Relaxed structures: V6SiC3

One point defect at a time was put into V6SiC3: V-on-Si antisite; V vacancy (site 3 of 6). The perfect cell has 40 atoms. Its lattice was held, and the atoms relaxed.

V6SiC3 (P21/m), relaxed in r2SCAN:
{"group": "P2_1/m", "cell": {"a": 8.693, "b": 2.985, "c": 8.788, "beta": 108.62}, "sites": [["C", "2e", 0.0392, 0.75, 0.1519], ["C", "2e", 0.1665, 0.25, 0.4927], ["C", "2e", 0.342, 0.75, 0.9161], ["Si", "2e", 0.4335, 0.75, 0.2995], ["V", "2e", 0.0121, 0.75, 0.3831], ["V", "2e", 0.117, 0.75, 0.9516], ["V", "2e", 0.1951, 0.25, 0.256], ["V", "2e", 0.2945, 0.25, 0.7522], ["V", "2e", 0.3479, 0.75, 0.533], ["V", "2e", 0.4198, 0.25, 0.079]]}

V6SiC3 (P21/m), relaxed in PBEsol:
{"group": "P2_1/m", "cell": {"a": 8.653, "b": 2.964, "c": 8.742, "beta": 108.62}, "sites": [["C", "2e", 0.0393, 0.75, 0.1522], ["C", "2e", 0.1671, 0.25, 0.4931], ["C", "2e", 0.3422, 0.75, 0.9168], ["Si", "2e", 0.4337, 0.75, 0.2998], ["V", "2e", 0.0116, 0.75, 0.3826], ["V", "2e", 0.117, 0.75, 0.9517], ["V", "2e", 0.1946, 0.25, 0.2562], ["V", "2e", 0.2943, 0.25, 0.7538], ["V", "2e", 0.3471, 0.75, 0.5329], ["V", "2e", 0.4205, 0.25, 0.0789]]}

A neutral V-on-Si antisite in V6SiC3 (P21/m), 40-atom cell, relaxed in r2SCAN:
40
Lattice="0 -5.9703 0 8.6933 0 -0.0043 -2.8026 2.9851 8.3295" pbc="T T T"
V 7.529 -5.221 0.36
V 7.529 -2.242 0.36
V 3.439 -5.216 0.659
C 5.482 -5.222 0.681
V 3.439 -2.247 0.659
C 5.482 -2.241 0.681
C -0.151 -3.731 1.265
C -0.136 -0.746 1.255
V 5.515 -3.731 2.048
V 5.435 -0.746 2.032
V 0.925 -2.237 2.105
V 0.925 0.745 2.105
Si 2.923 -0.746 2.515
V 2.816 -3.731 2.598
V -0.96 -3.731 3.223
V -1.02 -0.746 3.193
V 4.433 -2.253 3.864
V 4.433 0.76 3.864
C 0.055 -2.224 4.103
C 0.055 0.732 4.103
C 5.862 -3.731 4.253
C 5.827 -0.746 4.251
V 1.523 -3.731 4.378
V 1.502 -0.746 4.434
V 6.887 -2.226 5.171
V 6.887 0.733 5.171
Si 2.975 -2.251 5.806
Si 2.975 0.759 5.806
V 4.928 -3.731 6.194
V 4.914 -0.746 6.203
V 0.461 -2.235 6.277
V 0.461 0.742 6.277
C 5.988 -2.238 7.064
C 5.988 0.745 7.064
C 0.415 -0.746 7.636
V 2.472 -0.746 7.648
C 0.412 2.239 7.643
V 2.473 2.239 7.644
V -1.648 2.239 7.95
V -1.637 -0.746 7.957

A neutral V-on-Si antisite in V6SiC3 (P21/m), 40-atom cell, relaxed in PBEsol:
40
Lattice="0 -5.9281 0 8.6528 0 -0.0027 -2.788 2.9641 8.2857" pbc="T T T"
V 7.494 -5.184 0.359
V 7.494 -2.226 0.359
V 3.427 -5.177 0.661
C 5.456 -5.185 0.677
V 3.427 -2.233 0.661
C 5.456 -2.225 0.677
C -0.134 -0.741 1.25
C -0.147 -3.705 1.259
V 5.5 -3.705 2.028
V 5.414 -0.741 2.016
V 0.92 -2.22 2.095
V 0.92 0.738 2.095
Si 2.911 -0.741 2.507
V 2.806 -3.705 2.587
V -0.955 -3.705 3.2
V -1.009 -0.741 3.171
V 4.411 -2.238 3.846
V 4.411 0.756 3.846
C 0.063 -2.21 4.086
C 0.063 0.728 4.086
C 5.828 -3.705 4.226
C 5.798 -0.741 4.224
V 1.521 -3.705 4.345
V 1.491 -0.741 4.412
V 6.858 -2.212 5.143
V 6.858 0.73 5.143
Si 2.96 -2.234 5.779
Si 2.96 0.752 5.779
V 4.911 -3.705 6.161
V 4.898 -0.741 6.166
V 0.454 -2.224 6.256
V 0.454 0.742 6.256
C 5.961 -2.222 7.023
C 5.961 0.74 7.023
C 0.411 -0.741 7.603
V 2.453 -0.741 7.614
C 0.41 2.223 7.613
V 2.455 2.223 7.613
V -1.633 -0.741 7.91
V -1.642 2.223 7.905

A neutral V vacancy (site 3 of 6) in V6SiC3 (P21/m), 40-atom cell, relaxed in r2SCAN (doubtful: the result may have an error that comes from the set-up or the analysis):
39
Lattice="0 -5.9703 0 8.6933 0 -0.0043 -2.8026 2.9851 8.3295" pbc="T T T"
V 7.552 -5.22 0.422
V 7.552 -2.242 0.422
V 3.427 -5.208 0.647
V 3.427 -2.255 0.647
C 5.487 -5.213 0.661
C 5.487 -2.25 0.661
C -0.079 -3.731 1.3
C -0.059 -0.746 1.287
V 5.443 -3.731 2.041
V 5.412 -0.746 2.024
V 0.976 -2.25 2.165
V 0.976 0.757 2.165
Si 2.935 -0.746 2.515
Si 2.916 -3.731 2.611
V -1.029 -0.746 3.153
V -0.914 -3.731 3.259
V 4.47 -2.227 3.865
V 4.47 0.735 3.865
C 0.011 -2.179 4.097
C 0.011 0.686 4.097
C 5.877 -3.731 4.258
C 5.849 -0.746 4.257
V 1.5 -0.746 4.449
V 6.876 -2.226 5.201
V 6.876 0.733 5.201
Si 2.893 -2.368 5.693
Si 2.893 0.875 5.693
V 4.907 -3.731 6.207
V 0.452 -2.229 6.245
V 4.831 -0.746 6.211
V 0.452 0.736 6.245
C 5.944 -2.231 7.08
C 5.944 0.739 7.08
C 0.417 -0.746 7.602
V 2.504 -0.746 7.609
C 0.421 2.239 7.621
V 2.482 2.239 7.653
V -1.653 -0.746 7.918
V -1.648 2.239 7.943

A neutral V vacancy (site 3 of 6) in V6SiC3 (P21/m), 40-atom cell, relaxed in PBEsol (doubtful: the result may have an error that comes from the set-up or the analysis):
39
Lattice="0 -5.9281 0 8.6528 0 -0.0027 -2.788 2.9641 8.2857" pbc="T T T"
V 7.515 -5.186 0.42
V 7.515 -2.224 0.42
V 3.415 -5.168 0.65
V 3.415 -2.242 0.65
C 5.461 -5.175 0.65
C 5.461 -2.235 0.65
C -0.079 -3.705 1.294
C -0.06 -0.741 1.283
V 5.419 -3.705 2.013
V 5.39 -0.741 1.997
V 0.965 -2.232 2.158
V 0.965 0.75 2.158
Si 2.922 -0.741 2.509
Si 2.893 -3.705 2.627
V -1.03 -0.741 3.134
V -0.926 -3.705 3.231
V 4.462 -2.211 3.844
V 4.462 0.729 3.844
C 0.025 -2.173 4.078
C 0.025 0.691 4.078
C 5.848 -3.705 4.236
C 5.823 -0.741 4.236
V 1.476 -0.741 4.425
V 6.852 -2.21 5.177
V 6.852 0.728 5.177
Si 2.879 -2.352 5.651
Si 2.879 0.87 5.651
V 4.89 -3.705 6.172
V 0.451 -2.221 6.224
V 4.825 -0.741 6.174
V 0.451 0.739 6.224
C 5.92 -2.216 7.042
C 5.92 0.734 7.042
C 0.414 -0.741 7.57
V 2.481 -0.741 7.561
C 0.418 2.223 7.595
V 2.466 2.223 7.614
V -1.646 -0.741 7.882
V -1.641 2.223 7.902
